Relaxed structures: BaSrZr2O6

In BaSrZr2O6, every Ba atom was replaced by Ca or Pb. Each began in the structure of BaSrZr2O6, and the atoms and the lattice relaxed within its symmetry.

CaSrZr2O6 (Amm2), unstable to distortion according to a learned potential, relaxed in PBE (GPAW):
{"group": "Amm2", "cell": {"a": 8.257, "b": 5.83, "c": 6.002}, "sites": [["Ca", "2b", 0.5, 0, 0.0824], ["O", "2a", 0, 0, 0.4744], ["O", "2b", 0.5, 0, 0.4649], ["O", "8f", 0.2533, 0.2348, 0.2217], ["Sr", "2a", 0, 0, 0.041], ["Zr", "4c", 0.2515, 0, 0.5051]]}

PbSrZr2O6 (Amm2), unstable to distortion according to a learned potential, relaxed in PBE (GPAW):
{"group": "Amm2", "cell": {"a": 8.327, "b": 5.888, "c": 6.001}, "sites": [["O", "2a", 0, 0, 0.4772], ["O", "2b", 0.5, 0, 0.4611], ["O", "8f", 0.2426, 0.238, 0.2257], ["Pb", "2b", 0.5, 0, 0.0705], ["Sr", "2a", 0, 0, 0.0355], ["Zr", "4c", 0.2473, 0, 0.5063]]}

PbSrZr2O6 (Amm2), held on the lattice of BaSrZr2O6, relaxed in PBE (GPAW):
{"group": "Amm2", "cell": {"a": 8.385, "b": 5.931, "c": 5.94}, "sites": [["O", "2a", 0, 0, 0.4807], ["O", "2b", 0.5, 0, 0.4632], ["O", "8f", 0.2424, 0.2374, 0.2257], ["Pb", "2b", 0.5, 0, 0.0691], ["Sr", "2a", 0, 0, 0.0327], ["Zr", "4c", 0.2471, 0, 0.5058]]}
